Relaxed structures: Ca3Mg4La

Films of Ca3Mg4La with (110) faces were cut to different thicknesses. Each has the bulk's composition, and bare surfaces. The in-plane lattice was held at the bulk's, and all atoms relaxed.

The (110) surface of Ca3Mg4La (P4/mmm), 5.5 Å film, relaxed in r2SCAN:
16
Lattice="16.0084 0 0 0 5.6114 0 0 0 15.7647" pbc="T T F"
Ca 3.976 2.806 6.085
Ca 12.033 2.806 6.085
Ca 0 2.806 6.396
La 8.004 2.806 6.619
Mg 5.746 0 6.789
Mg 10.263 0 6.789
Mg 2.164 0 6.886
Mg 13.845 0 6.886
Mg 2.164 2.806 8.878
Mg 13.845 2.806 8.878
Mg 5.746 2.806 8.976
Mg 10.263 2.806 8.976
La 8.004 0 9.146
Ca 0 0 9.369
Ca 3.976 0 9.679
Ca 12.033 0 9.679

The (110) surface of Ca3Mg4La (P4/mmm), 5.5 Å film, relaxed in PBEsol:
16
Lattice="15.8174 0 0 0 5.5278 0 0 0 15.7647" pbc="T T F"
Ca 3.938 2.764 6.108
Ca 11.879 2.764 6.108
Ca 0 2.764 6.398
La 7.909 2.764 6.64
Mg 5.708 0 6.782
Mg 10.11 0 6.782
Mg 2.127 0 6.896
Mg 13.69 0 6.896
Mg 2.127 2.764 8.868
Mg 13.69 2.764 8.868
Mg 5.708 2.764 8.982
Mg 10.11 2.764 8.982
La 7.909 0 9.125
Ca 0 0 9.366
Ca 3.938 0 9.657
Ca 11.879 0 9.657

The (110) surface of Ca3Mg4La (P4/mmm), 8.3 Å film, relaxed in r2SCAN:
24
Lattice="16.0084 0 0 0 5.6114 0 0 0 18.5294" pbc="T T F"
Ca 3.999 2.806 6.44
Ca 12.01 2.806 6.44
Ca 0 2.806 6.476
Mg 1.975 0 6.603
Mg 5.985 0 6.572
Mg 10.023 0 6.572
Mg 14.033 0 6.603
La 8.004 2.806 6.642
Ca 0 0 9.265
Ca 3.999 0 9.265
La 8.004 0 9.265
Ca 12.009 0 9.265
Mg 2.016 2.806 9.265
Mg 5.897 2.806 9.265
Mg 10.112 2.806 9.265
Mg 13.992 2.806 9.265
Mg 1.975 0 11.927
Mg 14.033 0 11.927
La 8.004 2.806 11.887
Mg 5.985 0 11.957
Mg 10.023 0 11.957
Ca 0 2.806 12.054
Ca 3.999 2.806 12.089
Ca 12.01 2.806 12.089

The (110) surface of Ca3Mg4La (P4/mmm), 8.3 Å film, relaxed in PBEsol:
24
Lattice="15.8174 0 0 0 5.5278 0 0 0 18.5294" pbc="T T F"
Ca 0 2.764 6.53
Ca 3.981 2.764 6.464
Ca 11.837 2.764 6.464
Mg 5.96 0 6.586
Mg 9.858 0 6.586
Mg 1.97 0 6.654
Mg 13.848 0 6.654
La 7.909 2.764 6.675
Ca 0 0 9.265
Ca 3.989 0 9.265
La 7.909 0 9.265
Ca 11.829 0 9.265
Mg 2.03 2.764 9.265
Mg 5.857 2.764 9.265
Mg 9.96 2.764 9.265
Mg 13.787 2.764 9.265
Mg 1.97 0 11.876
Mg 5.96 0 11.944
Mg 9.858 0 11.944
Mg 13.848 0 11.876
La 7.909 2.764 11.855
Ca 0 2.764 12
Ca 3.981 2.764 12.065
Ca 11.837 2.764 12.065

The (110) surface of Ca3Mg4La (P4/mmm), 11.1 Å film, relaxed in r2SCAN:
32
Lattice="16.0084 0 0 0 5.6114 0 0 0 21.2941" pbc="T T F"
Ca 0 2.806 6.205
Ca 3.979 2.806 6.331
Ca 12.03 2.806 6.331
La 8.004 2.806 6.527
Mg 1.909 0 6.649
Mg 14.1 0 6.649
Mg 5.971 0 6.706
Mg 10.037 0 6.706
Mg 1.921 2.806 8.985
Mg 14.088 2.806 8.985
Mg 5.895 2.806 9.099
Mg 10.113 2.806 9.099
Ca 3.912 0 9.344
Ca 12.097 0 9.344
Ca 0 0 9.366
La 8.004 0 9.38
Ca 0 2.806 11.928
Ca 3.912 2.806 11.95
La 8.004 2.806 11.915
Ca 12.097 2.806 11.95
Mg 5.895 0 12.195
Mg 10.113 0 12.195
Mg 1.921 0 12.309
Mg 14.088 0 12.309
Mg 1.909 2.806 14.645
Mg 5.971 2.806 14.588
Mg 10.037 2.806 14.588
Mg 14.1 2.806 14.645
La 8.004 0 14.767
Ca 3.979 0 14.963
Ca 12.03 0 14.963
Ca 0 0 15.09

The (110) surface of Ca3Mg4La (P4/mmm), 11.1 Å film, relaxed in PBEsol:
32
Lattice="15.8174 0 0 0 5.5278 0 0 0 21.2941" pbc="T T F"
Ca 0 2.764 6.286
Ca 3.952 2.764 6.402
Ca 11.865 2.764 6.402
La 7.909 2.764 6.642
Mg 1.901 0 6.687
Mg 5.92 0 6.713
Mg 9.897 0 6.713
Mg 13.916 0 6.687
Mg 1.908 2.764 9.038
Mg 13.909 2.764 9.038
Mg 5.841 2.764 9.185
Mg 9.976 2.764 9.185
Ca 3.872 0 9.336
Ca 11.945 0 9.336
Ca 0 0 9.363
La 7.909 0 9.36
Ca 0 2.764 11.931
La 7.909 2.764 11.935
Ca 3.872 2.764 11.958
Ca 11.945 2.764 11.958
Mg 5.841 0 12.109
Mg 9.976 0 12.109
Mg 1.908 0 12.256
Mg 13.909 0 12.256
Mg 1.901 2.764 14.607
Mg 5.92 2.764 14.581
Mg 9.897 2.764 14.581
Mg 13.916 2.764 14.607
La 7.909 0 14.652
Ca 3.952 0 14.892
Ca 11.865 0 14.892
Ca 0 0 15.008

The (110) surface of Ca3Mg4La (P4/mmm), 13.8 Å film, relaxed in r2SCAN:
40
Lattice="16.0084 0 0 0 5.6114 0 0 0 24.0587" pbc="T T F"
Ca 0 2.806 6.386
Ca 4.002 2.806 6.422
Ca 12.006 2.806 6.422
La 8.004 2.806 6.537
Mg 1.981 0 6.612
Mg 5.954 0 6.584
Mg 10.055 0 6.584
Mg 14.028 0 6.612
La 8.004 0 9.218
Mg 1.994 2.806 9.155
Mg 5.941 2.806 9.199
Mg 10.067 2.806 9.199
Mg 14.014 2.806 9.155
Ca 0 0 9.256
Ca 3.985 0 9.272
Ca 12.023 0 9.272
Mg 1.961 0 12.029
Mg 5.988 0 12.029
Mg 10.02 0 12.029
Mg 14.047 0 12.029
Ca 0 2.806 12.029
Ca 3.969 2.806 12.029
La 8.004 2.806 12.029
Ca 12.039 2.806 12.029
Ca 0 0 14.803
Ca 3.985 0 14.787
La 8.004 0 14.841
Ca 12.023 0 14.787
Mg 1.994 2.806 14.904
Mg 5.941 2.806 14.86
Mg 10.067 2.806 14.86
Mg 14.014 2.806 14.904
Mg 1.981 0 17.446
Mg 14.028 0 17.446
Mg 5.954 0 17.475
Mg 10.055 0 17.475
La 8.004 2.806 17.522
Ca 4.002 2.806 17.637
Ca 12.006 2.806 17.637
Ca 0 2.806 17.672

The (110) surface of Ca3Mg4La (P4/mmm), 13.8 Å film, relaxed in PBEsol:
40
Lattice="15.8174 0 0 0 5.5278 0 0 0 24.0587" pbc="T T F"
Ca 0 2.764 6.461
Ca 3.978 2.764 6.491
Ca 11.839 2.764 6.491
Mg 5.921 0 6.629
Mg 9.896 0 6.629
La 7.909 2.764 6.64
Mg 1.963 0 6.686
Mg 13.854 0 6.686
Mg 1.981 2.764 9.195
Mg 13.836 2.764 9.195
Ca 0 0 9.295
Ca 3.956 0 9.3
La 7.909 0 9.259
Ca 11.861 0 9.3
Mg 5.89 2.764 9.261
Mg 9.927 2.764 9.261
Mg 1.942 0 12.029
Mg 5.942 0 12.029
Mg 9.875 0 12.029
Mg 13.875 0 12.029
Ca 0 2.764 12.029
Ca 3.928 2.764 12.029
La 7.909 2.764 12.029
Ca 11.889 2.764 12.029
Ca 0 0 14.764
Ca 3.956 0 14.758
La 7.909 0 14.799
Ca 11.861 0 14.758
Mg 5.89 2.764 14.798
Mg 9.927 2.764 14.798
Mg 1.981 2.764 14.864
Mg 13.836 2.764 14.864
Mg 1.963 0 17.373
Mg 5.921 0 17.43
Mg 9.896 0 17.43
Mg 13.854 0 17.373
La 7.909 2.764 17.419
Ca 0 2.764 17.597
Ca 3.978 2.764 17.568
Ca 11.839 2.764 17.568
